W2Ni4Al3Ge3 (I4/mmm)

W2Ni4Al3Ge3 was built from TaNi2Al3 (P4/mmm) by replacing 50% of the Al by Ge in an ordered pattern, then replacing Ta by W.

Structure relaxed by r2SCAN in a DFT program. Relaxed separately: the hybrid HSE06 and PBEsol.

Computing times, on virtual CPUs of a shared AMD EPYC server
Method | k-points | One run
r2SCAN | 8×8×8 | 95 s on 1 CPU
PBEsol | 8×8×8 | 55 s on 1 CPU
r2SCAN+rVV10 | 8×8×8 | 2.1 min on 4 CPUs
HSE06 | 8×8×8 | 45 s on 16 CPUs
PBEsol+DMFT (w2dynamics) | 10×10×10 | not given
One run is the wall time to compute the 12-atom cell from scratch, at fixed geometry with those k-points, plus any analysis of its bands, orbitals and charges, which differs between methods. DMFT's k-points and times are for primitive cells, which can have fewer atoms, and one run covers its bands and all the iterations of its loop.

A machine-learned potential finds that this structure, once disturbed, distorts and gains at least 61 meV per atom. The properties listed below are for a state with no moment on Ni. HSE06 tends to make a metal's bands too wide and its moments too large, so a GGA is often nearer to measurement. The density of states is a broadened average over interpolated bands, and can be 20% or more from the value at the Fermi level itself.

The crystal is tetragonal (I4/mmm). Its primitive cell in POSCAR format:
W2Ni4Al3Ge3
1.0
-2.6989 2.6989 0
-2.6989 -2.6989 0
2.6989 0 10.7735
Ge Al Ni W
3 3 4 2
Direct
0.25 0.75 0.5
0.5967 0.0967 0.1933
0.9033 0.4033 0.8067
0.75 0.25 0.5
0.0972 0.5972 0.1945
0.4028 0.9028 0.8055
0.1733 0.1733 0.3465
0.6733 0.6733 0.3465
0.3267 0.3267 0.6535
0.8267 0.8267 0.6535
0 0 0
0.5 0.5 0

At 0 K, r2SCAN finds it unstable, with imaginary vibration at the zone centre (down to 42i cm⁻¹).

Property | r2SCAN | HSE06 | PBEsol
Formation energy (eV/atom) | −0.076 | −0.129 | −0.148
Volume per atom (Å³) | 13.08 | 13.03 | 13.02
Density of states within 0.4 eV of E_F (states/eV per atom) | 0.50 | 0.43 | 0.53
Highest phonon at Γ (cm⁻¹) | 323 | n/a | 320

It has no band gap in r2SCAN, and the states at the Fermi level are mainly W d and Ni d. It has none in HSE06 either. The machine-learned potential SevenNet-l3i5 has no result, as it relaxes the crystal to another structure. Dynamical mean-field theory (PBEsol+DMFT in w2dynamics; U = 8.5 eV and J = 0.93 eV on Ni d) describes the paramagnet at 600 K. Such results depend on U and J. The paramagnet is a Fermi liquid. It has a mass enhancement of 1.1 and no large unscreened d moment.